Relaxed structures: Mg2Rh

The outermost plane of Mg on both faces of a (110) film of Mg2Rh was replaced by Al, Ti or In. The film has 15 atoms in its cell. They relaxed, at the in-plane lattice that an earlier step gave it.

A (110) film of Mg2Rh, about 11 Å thick, relaxed in PBEsol (VASP):
15
Lattice="4.4717 0 0 -2.2358 5.0366 0 0 0 21.949" pbc="T T F"
Mg 0 1.466 6.45
Mg 2.236 3.57 6.45
Rh 2.236 0 6.644
Rh 0 0 8.716
Mg 2.236 1.457 8.77
Mg 0 3.579 8.77
Rh 2.236 0 10.974
Mg 0 1.433 10.974
Mg 2.236 3.603 10.974
Rh 0 0 13.233
Mg 2.236 1.457 13.179
Mg 0 3.579 13.179
Rh 2.236 0 15.305
Mg 0 1.466 15.499
Mg 2.236 3.57 15.499

A (110) film of Mg2Rh, about 11 Å thick, with Al for the outermost Mg, relaxed in PBEsol (VASP):
15
Lattice="4.4717 0 0 -2.2358 5.0366 0 0 0 22.0487" pbc="T T F"
Rh 2.236 0 6.677
Al 0 1.384 6.66
Al 2.236 3.653 6.66
Rh 0 0 8.757
Mg 2.236 1.477 8.803
Mg 0 3.559 8.803
Rh 2.236 0 11.024
Mg 0 1.45 11.024
Mg 2.236 3.586 11.024
Mg 2.236 1.477 13.246
Mg 0 3.559 13.246
Rh 0 0 13.292
Rh 2.236 0 15.371
Al 0 1.384 15.389
Al 2.236 3.653 15.389

A (110) film of Mg2Rh, about 11 Å thick, with Ti for the outermost Mg, relaxed in PBEsol (VASP):
15
Lattice="4.4717 0 0 -2.2358 5.0366 0 0 0 22.0487" pbc="T T F"
Rh 2.236 0 6.703
Ti 0 1.407 6.655
Ti 2.236 3.629 6.655
Rh 0 0 8.648
Mg 2.236 1.51 8.823
Mg 0 3.527 8.823
Rh 2.236 0 11.024
Mg 0 1.453 11.024
Mg 2.236 3.583 11.024
Mg 2.236 1.51 13.226
Mg 0 3.527 13.226
Rh 0 0 13.401
Rh 2.236 0 15.345
Ti 0 1.407 15.394
Ti 2.236 3.629 15.394

A (110) film of Mg2Rh, about 11 Å thick, with In for the outermost Mg, relaxed in PBEsol (VASP):
15
Lattice="4.4717 0 0 -2.2358 5.0366 0 0 0 22.0487" pbc="T T F"
In 0 1.536 6.388
In 2.236 3.5 6.388
Rh 2.236 0 6.67
Rh 0 0 8.759
Mg 2.236 1.462 8.818
Mg 0 3.575 8.818
Rh 2.236 0 11.024
Mg 0 1.431 11.024
Mg 2.236 3.605 11.024
Mg 2.236 1.462 13.231
Mg 0 3.575 13.231
Rh 0 0 13.29
Rh 2.236 0 15.379
In 0 1.536 15.66
In 2.236 3.5 15.66
